Crystal record: Cs2Na2HgP2 (R-3m)

This crystal was derived from K2Na2HgAs2 (R-3m) by replacing K by Cs, then replacing As by P.

The geometry is from HSE06 (our DFT code, 420 eV cutoff) under symmetry constraints. Values from r2SCAN (our DFT code) and the machine-learned potential PET-OMat-S+D3(BJ) follow a separate relaxation.

Computing times, on virtual CPUs of a shared AMD EPYC server
Method | k-points | One run
HSE06 (our DFT code) | 5×5×5 | 31 s on 4 CPUs
r2SCAN (our DFT code) | 5×5×5 | 37 s on 1 CPU
r2SCAN+D3(BJ) (our DFT code) | 5×5×5 | 22 s on 1 CPU
DD-PBE0 (our DFT code) | 3×3×3 | 39 s on 1 CPU
PET-OMat-S+D3(BJ) | n/a | under 1 s on 1 CPU
One run is the wall time to compute the 7-atom cell from scratch, at fixed geometry with those k-points, plus any analysis of its bands, orbitals and charges, which differs between methods. One run of DD-PBE0 (our DFT code) leaves out the run for its permittivity.

Spin-orbit coupling is left out of the properties listed below, though the crystal holds Hg. The formation energy's elemental references include orthorhombic P.

Property | Method and value
Band gap (eV) | HSE06 gives 1.50, r2SCAN gives 1.22
Formation energy (eV/atom) | HSE06 gives −0.348, r2SCAN gives −0.416, PET-OMat-S+D3(BJ) gives −0.293
Volume per atom (Å³) | HSE06 gives 36.52, r2SCAN gives 36.03, PET-OMat-S+D3(BJ) gives 34.82
Bulk modulus (GPa) | PET-OMat-S+D3(BJ) gives 14

In HSE06 the gap is nearly direct. All-electron LDA (VWN) in the program FLEUR disagrees on the band gap, giving 0.68 eV. The hybrid DD-PBE0 in our DFT code disagrees on the band gap, giving 1.90 eV. MS-PBEl in the program VASP has no result, as its relaxation didn't settle in 14 steps.

At 0 K, HSE06 finds no imaginary vibration at the zone centre.

data_Cs2Na2HgP2
_symmetry_space_group_name_H-M 'R-3m'
_symmetry_Int_Tables_number 166
_cell_length_a 5.311
_cell_length_b 5.311
_cell_length_c 31.392
_cell_angle_alpha 90
_cell_angle_beta 90
_cell_angle_gamma 120
loop_
_atom_site_label
_atom_site_fract_x
_atom_site_fract_y
_atom_site_fract_z
Na1 0 0 0.3861
Cs1 0 0 0.208
P1 0 0 0.0759
Hg1 0 0 0